Relaxed structures: BiSb5Se3Te6

One point defect at a time was put into BiSb5Se3Te6: Bi-on-Se antisite (next to 6 Sb); Se-on-Te antisite (site 5 of 6); Se interstitial. The perfect cell has 45 atoms. Its lattice was held, and the atoms relaxed.

BiSb5Se3Te6 (P3m1), relaxed in r2SCAN+D3(BJ) (VASP):
{"group": "P3m1", "cell": {"a": 4.213, "c": 30.339}, "sites": [["Bi", "1b", "1/3", "2/3", 0.2721], ["Sb", "1a", 0, 0, 0.3927], ["Sb", "1a", 0, 0, 0.6075], ["Sb", "1b", "1/3", "2/3", 0.0541], ["Sb", "1c", "2/3", "1/3", 0.7397], ["Sb", "1c", "2/3", "1/3", 0.9376], ["Se", "1a", 0, 0, 0.7871], ["Se", "1a", 0, 0, 0.9962], ["Se", "1c", "2/3", "1/3", 0.3345], ["Te", "1a", 0, 0, 0.2129], ["Te", "1b", "1/3", "2/3", 0.4495], ["Te", "1b", "1/3", "2/3", 0.6739], ["Te", "1b", "1/3", "2/3", 0.881], ["Te", "1c", "2/3", "1/3", 0.1109], ["Te", "1c", "2/3", "1/3", 0.5503]]}

BiSb5Se3Te6 (P3m1), relaxed in rev-vdW-DF2 (VASP):
{"group": "P3m1", "cell": {"a": 4.249, "c": 29.794}, "sites": [["Bi", "1c", "2/3", "1/3", 0.2711], ["Sb", "1a", 0, 0, 0.3939], ["Sb", "1a", 0, 0, 0.606], ["Sb", "1b", "1/3", "2/3", 0.7412], ["Sb", "1b", "1/3", "2/3", 0.9362], ["Sb", "1c", "2/3", "1/3", 0.0555], ["Se", "1a", 0, 0, 0.7903], ["Se", "1a", 0, 0, 0.9962], ["Se", "1b", "1/3", "2/3", 0.3345], ["Te", "1a", 0, 0, 0.2101], ["Te", "1b", "1/3", "2/3", 0.114], ["Te", "1b", "1/3", "2/3", 0.5471], ["Te", "1c", "2/3", "1/3", 0.4523], ["Te", "1c", "2/3", "1/3", 0.674], ["Te", "1c", "2/3", "1/3", 0.8778]]}

A neutral Bi-on-Se antisite (next to 6 Sb) in BiSb5Se3Te6 (P3m1), 45-atom cell, spin-polarized, relaxed in r2SCAN+D3(BJ) (VASP):
{"group": "P31m", "cell": {"a": 7.297, "c": 30.339}, "sites": [["Bi", "1a", 0, 0, 0.9958], ["Bi", "3c", 0, 0.3333, 0.2726], ["Sb", "1a", 0, 0, 0.3931], ["Sb", "1a", 0, 0, 0.6073], ["Sb", "2b", "1/3", "2/3", 0.3932], ["Sb", "2b", "1/3", "2/3", 0.607], ["Sb", "3c", 0, 0.3372, 0.0566], ["Sb", "3c", 0, 0.6647, 0.9345], ["Sb", "3c", 0, 0.6666, 0.7393], ["Se", "1a", 0, 0, 0.7868], ["Se", "2b", "1/3", "2/3", 0.787], ["Se", "2b", "1/3", "2/3", 0.9965], ["Se", "3c", 0, 0.6669, 0.3352], ["Te", "1a", 0, 0, 0.2134], ["Te", "2b", "1/3", "2/3", 0.2133], ["Te", "3c", 0, 0.3236, 0.8774], ["Te", "3c", 0, 0.3329, 0.6735], ["Te", "3c", 0, 0.3334, 0.45], ["Te", "3c", 0, 0.6666, 0.55], ["Te", "3c", 0, 0.6762, 0.114]]}

A neutral Bi-on-Se antisite (next to 6 Sb) in BiSb5Se3Te6 (P3m1), 45-atom cell, spin-polarized, relaxed in rev-vdW-DF2 (VASP):
{"group": "P31m", "cell": {"a": 7.359, "c": 29.794}, "sites": [["Bi", "1a", 0, 0, 0.9957], ["Bi", "3c", 0, 0.3335, 0.2712], ["Sb", "1a", 0, 0, 0.3941], ["Sb", "1a", 0, 0, 0.606], ["Sb", "2b", "1/3", "2/3", 0.3941], ["Sb", "2b", "1/3", "2/3", 0.6056], ["Sb", "3c", 0, 0.3382, 0.058], ["Sb", "3c", 0, 0.6638, 0.9331], ["Sb", "3c", 0, 0.6664, 0.7409], ["Se", "1a", 0, 0, 0.7903], ["Se", "2b", "1/3", "2/3", 0.7905], ["Se", "2b", "1/3", "2/3", 0.9968], ["Se", "3c", 0, 0.6669, 0.3349], ["Te", "1a", 0, 0, 0.2102], ["Te", "2b", "1/3", "2/3", 0.2102], ["Te", "3c", 0, 0.3238, 0.8744], ["Te", "3c", 0, 0.3327, 0.6737], ["Te", "3c", 0, 0.3333, 0.4526], ["Te", "3c", 0, 0.6666, 0.547], ["Te", "3c", 0, 0.6756, 0.1172]]}

A neutral Se-on-Te antisite (site 5 of 6) in BiSb5Se3Te6 (P3m1), 45-atom cell, relaxed in r2SCAN+D3(BJ) (VASP):
{"group": "P31m", "cell": {"a": 7.297, "c": 30.339}, "sites": [["Bi", "1a", 0, 0, 0.272], ["Bi", "2b", "1/3", "2/3", 0.2721], ["Sb", "1a", 0, 0, 0.0532], ["Sb", "2b", "1/3", "2/3", 0.0522], ["Sb", "3c", 0, 0.3267, 0.9356], ["Sb", "3c", 0, 0.3308, 0.741], ["Sb", "3c", 0, 0.6646, 0.6085], ["Sb", "3c", 0, 0.6666, 0.3928], ["Se", "1a", 0, 0, 0.8871], ["Se", "3c", 0, 0.3333, 0.3345], ["Se", "3c", 0, 0.6614, 0.9944], ["Se", "3c", 0, 0.6718, 0.7884], ["Te", "1a", 0, 0, 0.4497], ["Te", "1a", 0, 0, 0.6758], ["Te", "2b", "1/3", "2/3", 0.4496], ["Te", "2b", "1/3", "2/3", 0.6745], ["Te", "2b", "1/3", "2/3", 0.8793], ["Te", "3c", 0, 0.3317, 0.1096], ["Te", "3c", 0, 0.3339, 0.5513], ["Te", "3c", 0, 0.6665, 0.2128]]}

A neutral Se-on-Te antisite (site 5 of 6) in BiSb5Se3Te6 (P3m1), 45-atom cell, relaxed in rev-vdW-DF2 (VASP):
{"group": "P31m", "cell": {"a": 7.359, "c": 29.794}, "sites": [["Bi", "1a", 0, 0, 0.2707], ["Bi", "2b", "1/3", "2/3", 0.2707], ["Sb", "1a", 0, 0, 0.0543], ["Sb", "2b", "1/3", "2/3", 0.0536], ["Sb", "3c", 0, 0.3264, 0.9344], ["Sb", "3c", 0, 0.3326, 0.7428], ["Sb", "3c", 0, 0.6657, 0.6072], ["Sb", "3c", 0, 0.6666, 0.3938], ["Se", "1a", 0, 0, 0.884], ["Se", "3c", 0, 0.3333, 0.3342], ["Se", "3c", 0, 0.6616, 0.9944], ["Se", "3c", 0, 0.6704, 0.7918], ["Te", "1a", 0, 0, 0.4523], ["Te", "1a", 0, 0, 0.6758], ["Te", "2b", "1/3", "2/3", 0.4523], ["Te", "2b", "1/3", "2/3", 0.6749], ["Te", "2b", "1/3", "2/3", 0.8765], ["Te", "3c", 0, 0.3319, 0.1125], ["Te", "3c", 0, 0.3336, 0.5482], ["Te", "3c", 0, 0.6665, 0.2097]]}

A neutral Se interstitial in BiSb5Se3Te6 (P3m1), 45-atom cell, relaxed in r2SCAN+D3(BJ) (VASP):
46
Lattice="0 7.2971 0 -6.3195 -3.6485 0 0 0 30.3386" pbc="T T T"
Sb -2.015 -1.032 1.289
Sb -4.164 2.64 1.271
Sb -6.064 -0.992 1.609
Te -3.866 4.933 3.044
Te -6.218 1.56 3.059
Te -2.877 0.985 3.456
Se -0.538 1.73 4.002
Te -4.34 -0.197 6.683
Te -2.237 3.483 6.673
Te -0.107 7.067 6.712
Bi -4.324 2.236 8.486
Bi -0.123 2.239 8.452
Bi -2.236 5.875 8.49
Se -4.33 4.685 10.348
Se -2.2 1.043 10.372
Se -0.108 4.691 10.351
Sb -4.305 -0.164 12.1
Sb -2.199 3.475 12.098
Sb -0.1 7.131 12.088
Te -4.303 2.27 13.813
Te -0.089 2.274 13.816
Te -2.199 5.924 13.813
Te -6.313 1.218 16.684
Te -2.101 1.218 16.684
Te -4.207 4.865 16.684
Sb -6.31 -3.638 18.41
Sb -4.204 0.012 18.41
Sb -2.098 3.657 18.409
Te -6.301 -1.2 20.411
Te -2.086 -1.195 20.412
Te -4.19 2.449 20.409
Sb -4.186 -2.402 22.382
Sb -6.297 1.246 22.38
Sb -2.079 1.245 22.38
Se -6.28 -3.616 23.816
Se -4.182 0.03 23.814
Se -2.069 3.691 23.815
Te -6.215 -1.056 26.483
Te -1.992 -1.036 26.493
Te -4.087 2.587 26.48
Sb -4.097 -2.267 28.219
Sb -6.219 1.393 28.201
Sb -1.985 1.41 28.151
Se -6.155 -3.452 29.946
Se -4.151 0.115 29.969
Se -1.946 3.872 29.967

A neutral Se interstitial in BiSb5Se3Te6 (P3m1), 45-atom cell, relaxed in rev-vdW-DF2 (VASP):
46
Lattice="0 7.3587 0 -6.3728 -3.6793 0 0 0 29.7938" pbc="T T T"
Sb -2.038 -1.038 1.306
Sb -4.232 2.679 1.286
Sb -6.118 -0.985 1.512
Te -6.303 1.553 3.087
Te -3.911 4.97 3.081
Te -2.951 0.998 3.439
Se -0.509 1.651 3.889
Te -4.372 -0.198 6.512
Te -2.228 3.515 6.474
Te -0.092 7.133 6.537
Bi -4.334 2.262 8.31
Bi -0.116 2.261 8.289
Bi -2.241 5.925 8.316
Se -2.207 1.058 10.191
Se -4.349 4.737 10.171
Se -0.088 4.745 10.173
Sb -4.327 -0.152 11.912
Sb -2.2 3.52 11.916
Sb -0.083 7.204 11.904
Te -4.324 2.307 13.647
Te -2.198 5.991 13.647
Te -0.07 2.309 13.651
Te -2.126 1.218 16.301
Te -4.247 4.895 16.304
Te 0 4.895 16.304
Sb -4.244 0.001 18.041
Sb -6.369 3.679 18.038
Sb -2.12 3.678 18.04
Te -6.352 -1.212 20.056
Te -2.105 -1.209 20.057
Te -4.229 2.468 20.055
Sb -4.22 -2.421 22.021
Sb -6.348 1.257 22.02
Sb -2.096 1.258 22.019
Se -6.335 -3.639 23.49
Se -4.212 0.039 23.488
Se -2.083 3.722 23.491
Te -6.266 -1.061 25.92
Te -2.028 -1.067 25.925
Te -4.156 2.607 25.912
Sb -6.278 1.398 27.641
Sb -2.025 1.419 27.613
Sb -4.142 -2.28 27.655
Se -6.269 -3.446 29.425
Se -4.152 0.144 29.383
Se -1.966 3.852 29.458
